Triclinic Hf4SO7 from first principles

Hf4SO7 was derived from HfO2 (Pca21) by replacing 12.5% of the O by S in an ordered pattern.

How was it computed?
VASP relaxed the cell in LDA, with PBE PAW potentials (O, S, Hf_pv), a 520 eV cutoff, Gaussian smearing of 0.02 eV. That geometry also served for the hybrid HSE06@PBE (GPAW).

Computing times, on virtual CPUs of a shared server
Method | k-points | One run
LDA (VASP) | 5×5×6 | not given
r2SCAN (VASP) | 5×5×6 | not given
HSE06@PBE (GPAW) | 3×3×3 | 3.8 min on 4 CPUs
One run is the wall time to compute the 12-atom cell from scratch, at fixed geometry with those k-points, plus any analysis of its bands, orbitals and charges, which differs between methods.

The HSE06@PBE k-mesh misses a band edge, which was reached by a step of 0.08 eV along the LDA bands. The formation energy's elemental references include the S8 molecule.

What does the calculation predict?
Method | Band gap (eV) | Formation energy (eV/atom) | Volume per atom (Å³)
LDA | 3.17 | −3.613 | 11.49
HSE06@PBE | 4.78 | n/a | n/a

In LDA the gap is indirect; the valence edge is mainly S p and O p; the conduction edge is mainly Hf d.

What is known of its stability?
At 0 K, the machine-learned potential SevenNet-l3i5 finds no imaginary vibration at the zone centre.

Where are the atoms?
data_Hf4SO7
_symmetry_space_group_name_H-M 'P1'
_symmetry_Int_Tables_number 1
_cell_length_a 5.104
_cell_length_b 5.147
_cell_length_c 5.321
_cell_angle_alpha 86.88
_cell_angle_beta 88.19
_cell_angle_gamma 81.22
loop_
_atom_site_label
_atom_site_fract_x
_atom_site_fract_y
_atom_site_fract_z
S1 0.2989 0.1055 0.589
O1 0.7465 0.0951 0.8873
O2 0.5442 0.4537 0.2581
O3 0.0269 0.4586 0.2329
O4 0.0095 0.5455 0.7644
O5 0.5169 0.5534 0.7458
O6 0.3527 0.9089 0.1237
O7 0.8585 0.9145 0.3665
Hf1 0.3267 0.2892 0.9943
Hf2 0.8003 0.2638 0.5429
Hf3 0.231 0.6786 0.4593
Hf4 0.74 0.7332 0.0358